Crystal record: Ti3Mn3InSb (Amm2)

This crystal was built from Ti3Mn3InAs (Amm2; itself made from Mn3Sn by substitution) by replacing As by Sb.

VASP relaxed the cell in PBEsol, with PBE PAW potentials (Ti_sv, Mn_pv, In_d, Sb), a 500 eV cutoff, Gaussian smearing of 0.1 eV. A copy was also relaxed with the machine-learned potential PET-OMat-S.

Computing times, on virtual CPUs of a shared Intel Xeon server
Method | k-points | One run
PBEsol (VASP) | 9×8×8 | 3 min on 8 CPUs
r2SCAN (VASP) | 9×8×8 | 5.3 min on 12 CPUs
PET-OMat-S | n/a | under 1 s on 1 CPU
One run is the wall time to compute the 8-atom cell from scratch, at fixed geometry with those k-points, plus any analysis of its bands, orbitals and charges, which differs between methods.

The formation energy's elemental references include antiferromagnetic fcc Mn. Bulk Ti3Mn3InSb was computed with parallel spins. At its relaxed geometry under PBEsol, one antiparallel start ends about 60 meV per magnetic atom higher, and no other order was tried.

Property | Method and value
Formation energy (eV/atom) | PET-OMat-S gives −0.069
Volume per atom (Å³) | PET-OMat-S gives 16.56
Bulk modulus (GPa) | PET-OMat-S gives 78

At 0 K, PET-OMat-S finds no imaginary vibration in a supercell of 64 atoms.

The crystal is orthorhombic (Amm2). Its primitive cell in fractional coordinates:
a, b, c = 4.444, 5.45, 5.45 Å; α, β, γ = 68.82°, 90°, 90°
Ti 0 0.1287 0.1287
Ti 0.5 0.848 0.332
Ti 0.5 0.332 0.848
Mn 0 0.1482 0.6565
Mn 0 0.6565 0.1482
Mn 0.5 0.878 0.878
Sb 0.5 0.3435 0.3435
In 0 0.665 0.665